Cubic CaPtP from first principles

The starting structure is a calculated one from the Alexandria database (agm002178245).

r2SCAN: meta-GGA DFT (our DFT code), gave the structure
HSE06: hybrid DFT (our DFT code), at the r2SCAN geometry
PBEsol: plane-wave DFT (our DFT code), relaxed for itself
PET-OMat-S: machine-learned potential, relaxed for itself

Computing times, on virtual CPUs of a shared AMD EPYC server
Method | k-points | One run
r2SCAN (our DFT code) | 5×5×5 | 37 s on 1 CPU
r2SCAN (VASP) | 5×5×5 | not given
PBEsol (our DFT code) | 5×5×5 | 30 s on 1 CPU
TASK (VASP) | 5×5×5 | not given
r2SCAN+SOC (our DFT code) | 5×5×5 | 59 s on 2 CPUs
HSE06 (our DFT code) | 5×5×5 | 58 s on 6 CPUs
PET-OMat-S | n/a | under 1 s on 1 CPU
One run is the wall time to compute the 12-atom cell from scratch, at fixed geometry with those k-points, plus any analysis of its bands, orbitals and charges, which differs between methods.

The formation energy's elemental references include orthorhombic P. HSE06 tends to make a metal's bands too wide and its moments too large, so a GGA is often nearer to measurement. The density of states is a broadened average over interpolated bands, and can be 20% or more from the value at the Fermi level itself.

data_CaPtP
_symmetry_space_group_name_H-M 'P213'
_symmetry_Int_Tables_number 198
_cell_length_a 6.226
_cell_length_b 6.226
_cell_length_c 6.226
_cell_angle_alpha 90
_cell_angle_beta 90
_cell_angle_gamma 90
loop_
_atom_site_label
_atom_site_fract_x
_atom_site_fract_y
_atom_site_fract_z
P1 0.1868 0.3132 0.6868
Ca1 0.0927 0.0927 0.0927
Pt1 0.4176 0.4176 0.4176

At 0 K, PBEsol finds no imaginary vibration at the zone centre.

Property | r2SCAN | HSE06 | PBEsol | PET-OMat-S
Formation energy (eV/atom) | −1.250 | n/a | −1.143 | −1.120
Volume per atom (Å³) | 20.11 | n/a | 19.72 | 20.45
Bulk modulus (GPa) | n/a | n/a | 100 | 92
Density of states within 0.4 eV of E_F (states/eV per atom) | 0.31 | 0.26 | 0.33 | n/a
Shear modulus (GPa) | n/a | n/a | 33 | 27
Debye temperature from elasticity (K) | n/a | n/a | 260 | 236
Highest phonon at Γ (cm⁻¹) | n/a | n/a | 389 | 379

It has no band gap in r2SCAN, and the states at the Fermi level are mainly P p and Pt d. It has none in HSE06 either.